Relaxed structures: IrRh

One point defect at a time was put into IrRh: Rh vacancy; B interstitial. The perfect cell has 32 atoms. Its lattice was held, and the atoms relaxed.

IrRh (P4/mmm), relaxed in r2SCAN (VASP):
{"group": "P4/mmm", "cell": {"a": 2.704, "c": 3.835}, "sites": [["Ir", "1d", 0.5, 0.5, 0.5], ["Rh", "1a", 0, 0, 0]]}

A neutral Rh vacancy in IrRh (P4/mmm), 32-atom cell, relaxed in r2SCAN (VASP):
{"group": "I4/mmm", "cell": {"a": 10.816, "c": 7.669}, "sites": [["Ir", "16k", 0.1247, 0.3753, 0.25], ["Ir", "16m", 0.1239, 0.1239, 0.247], ["Rh", "2b", 0, 0, 0.5], ["Rh", "4c", 0, 0.5, 0], ["Rh", "8h", 0.2491, 0.2491, 0], ["Rh", "8i", 0, 0.2468, 0], ["Rh", "8j", 0, 0.2504, 0.5]]}

A neutral Rh vacancy in IrRh (P4/mmm), 32-atom cell, relaxed in PBEsol (Quantum ESPRESSO):
{"group": "I4/mmm", "cell": {"a": 10.753, "c": 7.625}, "sites": [["Ir", "16k", 0.1248, 0.3752, 0.25], ["Ir", "16m", 0.1239, 0.1239, 0.2469], ["Rh", "2b", 0, 0, 0.5], ["Rh", "4c", 0, 0.5, 0], ["Rh", "8h", 0.2494, 0.2494, 0], ["Rh", "8i", 0, 0.2472, 0], ["Rh", "8j", 0, 0.2503, 0.5]]}

A neutral B interstitial in IrRh (P4/mmm), 32-atom cell, relaxed in r2SCAN (VASP):
{"group": "I4/mmm", "cell": {"a": 10.816, "c": 7.669}, "sites": [["B", "2b", 0, 0, 0.5], ["Ir", "8h", 0.1264, 0.1264, 0], ["Ir", "8h", 0.1329, 0.1329, 0.5], ["Ir", "16l", 0.1242, 0.3757, 0.5], ["Rh", "4d", 0, 0.5, 0.25], ["Rh", "4e", 0, 0, 0.2333], ["Rh", "8f", 0.25, 0.25, 0.25], ["Rh", "16n", 0, 0.252, 0.248]]}

A neutral B interstitial in IrRh (P4/mmm), 32-atom cell, relaxed in PBEsol (Quantum ESPRESSO):
{"group": "I4/mmm", "cell": {"a": 10.753, "c": 7.625}, "sites": [["B", "2b", 0, 0, 0.5], ["Ir", "8h", 0.1264, 0.1264, 0], ["Ir", "8h", 0.1329, 0.1329, 0.5], ["Ir", "16l", 0.1242, 0.3758, 0], ["Rh", "4d", 0, 0.5, 0.25], ["Rh", "4e", 0, 0, 0.2332], ["Rh", "8f", 0.25, 0.25, 0.25], ["Rh", "16n", 0, 0.2517, 0.2482]]}
